Relaxed structures: MoCr2C

A uniaxial stress strained MoCr2C along [100]. Positive strain is tensile. Indices refer to the conventional cell of the ordered crystal (Cmcm). The atoms and the rest of the lattice relaxed, so that the only stress is the imposed one.

MoCr2C (Cmcm), relaxed in PBEsol (VASP):
{"group": "Cmcm", "cell": {"a": 2.903, "b": 8.503, "c": 6.686}, "sites": [["C", "4c", 0, 0.2344, 0.25], ["Cr", "8f", 0, 0.351, 0.5599], ["Mo", "4c", 0, 0.0623, 0.75]]}

MoCr2C (Cmcm), -1.5% uniaxial strain along [100], relaxed in r2SCAN (VASP):
{"group": "Cmcm", "cell": {"a": 2.886, "b": 8.565, "c": 6.751}, "sites": [["C", "4c", 0, 0.2335, 0.25], ["Cr", "8f", 0, 0.3505, 0.5585], ["Mo", "4c", 0, 0.0609, 0.75]]}

MoCr2C (Cmcm), -1.5% uniaxial strain along [100], relaxed in PBEsol (VASP):
{"group": "Cmcm", "cell": {"a": 2.86, "b": 8.538, "c": 6.735}, "sites": [["C", "4c", 0, 0.233, 0.25], ["Cr", "8f", 0, 0.3514, 0.5599], ["Mo", "4c", 0, 0.0639, 0.75]]}

MoCr2C (Cmcm), -0.75% uniaxial strain along [100], relaxed in r2SCAN (VASP):
{"group": "Cmcm", "cell": {"a": 2.908, "b": 8.548, "c": 6.728}, "sites": [["C", "4c", 0, 0.2343, 0.25], ["Cr", "8f", 0, 0.3503, 0.5586], ["Mo", "4c", 0, 0.0601, 0.75]]}

MoCr2C (Cmcm), -0.75% uniaxial strain along [100], relaxed in PBEsol (VASP):
{"group": "Cmcm", "cell": {"a": 2.881, "b": 8.521, "c": 6.709}, "sites": [["C", "4c", 0, 0.2338, 0.25], ["Cr", "8f", 0, 0.3512, 0.5599], ["Mo", "4c", 0, 0.0631, 0.75]]}

MoCr2C (Cmcm), +0.75% uniaxial strain along [100], relaxed in r2SCAN (VASP):
{"group": "Cmcm", "cell": {"a": 2.952, "b": 8.511, "c": 6.689}, "sites": [["C", "4c", 0, 0.2351, 0.25], ["Cr", "8f", 0, 0.35, 0.5587], ["Mo", "4c", 0, 0.0589, 0.75]]}

MoCr2C (Cmcm), +0.75% uniaxial strain along [100], relaxed in PBEsol (VASP):
{"group": "Cmcm", "cell": {"a": 2.925, "b": 8.483, "c": 6.666}, "sites": [["C", "4c", 0, 0.2348, 0.25], ["Cr", "8f", 0, 0.3509, 0.5599], ["Mo", "4c", 0, 0.0617, 0.75]]}

MoCr2C (Cmcm), +1.5% uniaxial strain along [100], relaxed in r2SCAN (VASP):
{"group": "Cmcm", "cell": {"a": 2.974, "b": 8.495, "c": 6.669}, "sites": [["C", "4c", 0, 0.2355, 0.25], ["Cr", "8f", 0, 0.3498, 0.5587], ["Mo", "4c", 0, 0.0584, 0.75]]}

MoCr2C (Cmcm), +1.5% uniaxial strain along [100], relaxed in PBEsol (VASP):
{"group": "Cmcm", "cell": {"a": 2.947, "b": 8.467, "c": 6.645}, "sites": [["C", "4c", 0, 0.2352, 0.25], ["Cr", "8f", 0, 0.3507, 0.5599], ["Mo", "4c", 0, 0.0611, 0.75]]}

MoCr2C (Cmcm), +1.5% uniaxial strain along [100], other dimensions held, relaxed in r2SCAN (VASP):
{"group": "Cmcm", "cell": {"a": 2.974, "b": 8.531, "c": 6.706}, "sites": [["C", "4c", 0, 0.2354, 0.25], ["Cr", "8f", 0, 0.3497, 0.5589], ["Mo", "4c", 0, 0.0588, 0.75]]}

MoCr2C (Cmcm), +1.5% uniaxial strain along [100], other dimensions held, relaxed in PBEsol (VASP):
{"group": "Cmcm", "cell": {"a": 2.947, "b": 8.503, "c": 6.686}, "sites": [["C", "4c", 0, 0.2351, 0.25], ["Cr", "8f", 0, 0.3507, 0.5602], ["Mo", "4c", 0, 0.0617, 0.75]]}
